Relaxed structures: HfZrTiN3

One point defect at a time was put into HfZrTiN3: Ti vacancy (site 1 of 2); Zr-on-Ti antisite (site 2 of 2); Hf-on-Zr antisite. The perfect cell has 24 atoms. Its lattice was held, and the atoms relaxed.

HfZrTiN3 (P2/m), relaxed in PBEsol (VASP):
{"group": "P2/m", "cell": {"a": 5.441, "b": 3.137, "c": 7.624, "beta": 90.09}, "sites": [["Hf", "2n", 0.1674, 0.5, 0.326], ["N", "1c", 0, 0, 0.5], ["N", "1h", 0.5, 0.5, 0.5], ["N", "2m", 0.3279, 0, 0.1561], ["N", "2n", 0.1613, 0.5, 0.846], ["Ti", "1a", 0, 0, 0], ["Ti", "1e", 0.5, 0.5, 0], ["Zr", "2m", 0.3341, 0, 0.6762]]}

A neutral Ti vacancy (site 1 of 2) in HfZrTiN3 (P2/m), 24-atom cell, relaxed in r2SCAN (VASP):
{"group": "C2/m", "cell": {"a": 10.965, "b": 6.319, "c": 9.421, "beta": 125.49}, "sites": [["Hf", "8j", 0.0755, 0.2459, 0.3155], ["N", "4h", 0, 0.2559, 0.5], ["N", "4i", 0.0853, 0.5, 0.8434], ["N", "4i", 0.0894, 0, 0.8353], ["N", "4i", 0.2497, 0.5, 0.5023], ["N", "8j", 0.1658, 0.2622, 0.1628], ["Ti", "2b", 0, 0.5, 0], ["Ti", "4e", 0.25, 0.25, 0], ["Zr", "4i", 0.1663, 0, 0.6653], ["Zr", "4i", 0.1768, 0.5, 0.6829]]}

A neutral Ti vacancy (site 1 of 2) in HfZrTiN3 (P2/m), 24-atom cell, relaxed in PBEsol (VASP):
{"group": "C2/m", "cell": {"a": 10.882, "b": 6.275, "c": 9.36, "beta": 125.45}, "sites": [["Hf", "8j", 0.0759, 0.2464, 0.3164], ["N", "4h", 0, 0.2556, 0.5], ["N", "4i", 0.0869, 0.5, 0.8451], ["N", "4i", 0.0904, 0, 0.8378], ["N", "4i", 0.2494, 0.5, 0.5019], ["N", "8j", 0.1649, 0.2611, 0.1606], ["Ti", "2b", 0, 0.5, 0], ["Ti", "4e", 0.25, 0.25, 0], ["Zr", "4i", 0.1666, 0, 0.666], ["Zr", "4i", 0.1766, 0.5, 0.6825]]}

A neutral Zr-on-Ti antisite (site 2 of 2) in HfZrTiN3 (P2/m), 24-atom cell, relaxed in r2SCAN (VASP):
{"group": "C2/m", "cell": {"a": 10.965, "b": 6.319, "c": 9.421, "beta": 125.49}, "sites": [["Hf", "4i", 0.1685, 0, 0.6713], ["Hf", "4i", 0.1702, 0.5, 0.6727], ["N", "4h", 0, 0.2493, 0.5], ["N", "4i", 0.0922, 0, 0.8442], ["N", "4i", 0.0936, 0.5, 0.8407], ["N", "4i", 0.2497, 0.5, 0.4993], ["N", "8j", 0.1695, 0.2453, 0.1619], ["Ti", "2a", 0, 0, 0], ["Ti", "4e", 0.25, 0.25, 0], ["Zr", "2b", 0, 0.5, 0], ["Zr", "8j", 0.08, 0.2483, 0.3261]]}

A neutral Zr-on-Ti antisite (site 2 of 2) in HfZrTiN3 (P2/m), 24-atom cell, relaxed in PBEsol (VASP):
{"group": "C2/m", "cell": {"a": 10.882, "b": 6.275, "c": 9.36, "beta": 125.45}, "sites": [["Hf", "4i", 0.1686, 0, 0.6717], ["Hf", "4i", 0.1697, 0.5, 0.6721], ["N", "4h", 0, 0.2491, 0.5], ["N", "4i", 0.0921, 0, 0.8456], ["N", "4i", 0.0938, 0.5, 0.8417], ["N", "4i", 0.2498, 0.5, 0.4992], ["N", "8j", 0.1683, 0.2446, 0.1605], ["Ti", "2a", 0, 0, 0], ["Ti", "4e", 0.25, 0.25, 0], ["Zr", "2b", 0, 0.5, 0], ["Zr", "8j", 0.0798, 0.2484, 0.3263]]}

A neutral Hf-on-Zr antisite in HfZrTiN3 (P2/m), 24-atom cell, relaxed in r2SCAN (VASP):
24
Lattice="0 -6.3187 0 5.4826 -3.1594 0.0047 0.0066 3.1594 7.6704" pbc="T T T"
Ti 5.479 -6.319 0.005
N 3.662 -6.319 1.236
N 0.894 -4.766 1.215
N 3.694 -3.159 1.212
N 0.894 -1.552 1.215
Hf 4.565 -7.899 2.506
Hf 1.835 -6.319 2.485
Hf 4.565 -4.739 2.506
Zr 1.836 -3.159 2.482
N 2.729 -4.763 3.816
N 0.005 -3.159 3.834
N 2.729 -1.555 3.816
N 0.031 0 3.815
Zr 3.654 -3.159 5.183
Hf 0.922 -1.581 5.175
Zr 3.656 0 5.196
Hf 0.922 1.581 5.175
N 4.612 -4.735 6.487
N 1.797 -3.159 6.461
N 4.612 -1.583 6.487
N 1.793 0 6.464
Ti 2.754 -4.741 7.665
Ti 2.754 -1.577 7.665
Ti 5.484 0 7.673

A neutral Hf-on-Zr antisite in HfZrTiN3 (P2/m), 24-atom cell, relaxed in PBEsol (VASP):
24
Lattice="0 -6.2746 0 5.4411 -3.1373 0.0044 0.0061 3.1373 7.6242" pbc="T T T"
Ti 5.438 -6.275 0.006
N 3.632 -6.275 1.211
N 0.892 -4.728 1.192
N 3.658 -3.137 1.192
N 0.892 -1.546 1.192
Hf 4.532 -7.843 2.489
Hf 1.819 -6.275 2.472
Hf 4.532 -4.706 2.489
Zr 1.82 -3.137 2.469
N 2.711 -4.726 3.797
N 0.004 -3.137 3.812
N 2.711 -1.549 3.797
N 0.026 0 3.795
Zr 3.628 -3.137 5.149
Hf 0.913 -1.569 5.143
Hf 0.913 1.569 5.143
Zr 3.629 0 5.161
N 1.792 -3.137 6.435
N 1.788 0 6.439
N 4.568 -4.702 6.457
N 4.568 -1.572 6.457
Ti 2.731 -4.707 7.621
Ti 2.731 -1.567 7.621
Ti 5.443 0 7.626
